NiLi6 (R-3m)

This crystal was derived from PdAg6 (R-3m) by replacing Pd by Ni, then replacing Ag by Li.

Method
r2SCAN: meta-GGA DFT (VASP), gave the structure
RPA@r2SCAN: random-phase approximation (VASP), at the r2SCAN geometry
PET-OMat-S: machine-learned potential, relaxed for itself

Computing times, on virtual CPUs of a shared Intel Xeon server
Method | k-points | One run
r2SCAN (VASP) | 10×10×10 | not given
SCAN+rVV10 (VASP) | 10×10×10 | not given
RPA@r2SCAN (VASP) | n/a | not given
PET-OMat-S | n/a | under 1 s on 1 CPU
PBEsol+DMFT (w2dynamics) | 10×10×10 | 6.2 min on 8 CPUs
One run is the wall time to compute the 7-atom cell from scratch, at fixed geometry with those k-points, plus any analysis of its bands, orbitals and charges, which differs between methods. The RPA's time for a cell covers about twenty starts of its program, on the primitive cell and several k-meshes, which count as one run. DMFT's k-points and times are for primitive cells, which can have fewer atoms, and one run covers its bands and all the iterations of its loop.

The properties listed below are for a state with no moment on Ni. The RPA's numerical error is about 5 meV per atom in a crystal with a clear gap and 15 in one without, or at times three times that, so it doesn't resolve smaller differences. Its formation energies count from magnetic elements whose own energies can be 0.1 to 0.2 eV per atom off. The density of states is a broadened average over interpolated bands, and can be 20% or more from the value at the Fermi level itself.

Properties
Property | Method and value
Formation energy (eV/atom) | r2SCAN gives 0.097, RPA@r2SCAN gives 0.086, PET-OMat-S gives 0.052
Volume per atom (Å³) | r2SCAN gives 15.95, PET-OMat-S gives 15.78
Bulk modulus (GPa) | PET-OMat-S gives 22
Density of states at E_F (states/eV per atom) | r2SCAN gives 0.41

It has no band gap in r2SCAN, and the states at the Fermi level are mainly Ni d. Dynamical mean-field theory (PBEsol+DMFT in w2dynamics; U = 8.5 eV and J = 0.93 eV on Ni d) describes the paramagnet at 600 K. Such results depend on U and J. The paramagnet is a Fermi liquid. It has a mass enhancement of 1.1 and no large unscreened d moment.

Stability
At 0 K, PET-OMat-S finds no imaginary vibration in a supercell of 56 atoms. In r2SCAN it is unstable against its elements.

Structure
The crystal is trigonal, R-3m (No. 166, hexagonal axes), with a = 4.464 Å, c = 19.411 Å. Its sites are Ni 3a (0, 0, 0); Li 6c (0, 0, 0.1324), 6c (0, 0, 0.2912), 6c (0, 0, 0.4206).